Crystal record: HfTa2CrC4 (P2/m)

This crystal was built from HfTa2NbC4 (P2/m; itself made from TaC by substitution) by replacing Nb by Cr.

Method
Structure relaxed by r2SCAN in the program VASP. Relaxed separately: PBEsol (VASP) and the machine-learned potential MACE-MPA-0.

Computing times, on virtual CPUs of a shared Intel Xeon server
Method | k-points | One run
r2SCAN (VASP) | 7×12×7 | 5 min on 6 CPUs
PBEsol (VASP) | 7×12×7 | 4.5 min on 4 CPUs
TPSS (VASP) | 7×12×7 | 13 min on 2 CPUs
MACE-MPA-0 | n/a | under 1 s on 1 CPU
One run is the wall time to compute the 8-atom cell from scratch, at fixed geometry with those k-points, plus any analysis of its bands, orbitals and charges, which differs between methods.

r2SCAN tends to overstate a metal's moments. The formation energy's elemental references include diamond-cubic C. The density of states is a broadened average over interpolated bands, and can be 20% or more from the value at the Fermi level itself. Bulk HfTa2CrC4 was computed with parallel spins. At its relaxed geometry under PBEsol, one antiparallel start ends within 15 meV per magnetic atom, so the true order is left open. That test may not hold for r2SCAN, which finds much larger moments.

Properties
Property | r2SCAN | PBEsol | MACE-MPA-0
Formation energy (eV/atom) | −0.638 | −0.518 | −0.542
Spin moment per atom (μB) | 0.27 | 0.21 | n/a
Volume per atom (Å³) | 11.09 | 10.75 | 10.87
Bulk modulus (GPa) | n/a | n/a | 294
Density of states at E_F (states/eV per atom) | 0.21 | 0.28 | n/a

It has no band gap in r2SCAN, and the states at the Fermi level are mainly Ta d, Cr d and C p.

Stability
At 0 K, MACE-MPA-0 finds a vibration that is very soft or unstable.

Structure
data_HfTa2CrC4
_symmetry_space_group_name_H-M 'P2/m'
_symmetry_Int_Tables_number 10
_cell_length_a 5.434
_cell_length_b 3.169
_cell_length_c 5.47
_cell_angle_alpha 90
_cell_angle_beta 109.64
_cell_angle_gamma 90
loop_
_atom_site_label
_atom_site_fract_x
_atom_site_fract_y
_atom_site_fract_z
C1 0.7439 0 0.2447
C2 0.2542 0.5 0.2475
Cr1 0.5 0 0.5
Hf1 0 0.5 0.5
Ta1 0 0 0
Ta2 0.5 0.5 0